Relaxed structures: InGaSe2

Sheets with different numbers of (0001) layers were taken from layered InGaSe2, stacked as in the bulk. Indices refer to the conventional cell of the ordered crystal (R3m). Each sheet stands free in vacuum, and its atoms and in-plane lattice relaxed.

A sheet of InGaSe2 (R3m), 2 layers, relaxed in PBE+D3(BJ) (Quantum ESPRESSO):
8
Lattice="3.9 0 0 -1.95 3.3775 0 0 0 26.2424" pbc="T T F"
Se 0 2.252 6.497
In 0 0 7.861
Ga 0 0 10.488
Se 0 2.252 11.615
Se 1.95 1.126 14.63
In 0 2.252 15.991
Ga 0 2.252 18.619
Se 1.95 1.126 19.749

A sheet of InGaSe2 (R3m), 3 layers, relaxed in PBE+D3(BJ) (Quantum ESPRESSO):
12
Lattice="3.9015 0 0 -1.9507 3.3788 0 0 0 34.3701" pbc="T T F"
Se 0 2.253 6.51
In 0 0 7.873
Ga 0 0 10.5
Se 0 2.253 11.626
Se 1.951 1.126 14.631
In 0 2.253 15.991
Ga 0 2.253 18.617
Se 1.951 1.126 19.74
Se 0 0 22.746
In 1.951 1.126 24.106
Ga 1.951 1.126 26.735
Se 0 0 27.864
